Relaxed structures: Au3CuSn4

A uniaxial stress strained Au3CuSn4 along [1-100]. Positive strain is tensile. The atoms and the rest of the lattice relaxed, so that the only stress is the imposed one.

Au3CuSn4 (P-3m1), +0.8% uniaxial strain along [1-100], relaxed in PBEsol (GPAW):
{"group": "C2/m", "cell": {"a": 7.471, "b": 4.256, "c": 10.812, "beta": 90.05}, "sites": [["Au", "2a", 0, 0, 0], ["Au", "4i", 0.0007, 0, 0.2608], ["Cu", "2c", 0, 0, 0.5], ["Sn", "4i", 0.1682, 0.5, 0.6105], ["Sn", "4i", 0.169, 0.5, 0.1297]]}

Au3CuSn4 (P-3m1), +1.6% uniaxial strain along [1-100], relaxed in PBEsol (GPAW):
{"group": "C2/m", "cell": {"a": 7.531, "b": 4.231, "c": 10.807, "beta": 90.08}, "sites": [["Au", "2a", 0, 0, 0], ["Au", "4i", 0.0013, 0, 0.2608], ["Cu", "2c", 0, 0, 0.5], ["Sn", "4i", 0.1697, 0.5, 0.6106], ["Sn", "4i", 0.1713, 0.5, 0.1298]]}

Au3CuSn4 (P-3m1), +2.4% uniaxial strain along [1-100], relaxed in PBEsol (GPAW):
{"group": "C2/m", "cell": {"a": 7.59, "b": 4.206, "c": 10.803, "beta": 90.09}, "sites": [["Au", "2a", 0, 0, 0], ["Au", "4i", 0.0018, 0, 0.2608], ["Cu", "2c", 0, 0, 0.5], ["Sn", "4i", 0.1714, 0.5, 0.6106], ["Sn", "4i", 0.1735, 0.5, 0.1298]]}

Au3CuSn4 (P-3m1), +2.4% uniaxial strain along [1-100], other dimensions held, relaxed in PBEsol (GPAW):
{"group": "C2/m", "cell": {"a": 7.59, "b": 4.279, "c": 10.821, "beta": 90.0}, "sites": [["Au", "2a", 0, 0, 0], ["Au", "4i", 0.0011, 0, 0.2608], ["Cu", "2c", 0, 0, 0.5], ["Sn", "4i", 0.1694, 0.5, 0.611], ["Sn", "4i", 0.1707, 0.5, 0.1297]]}
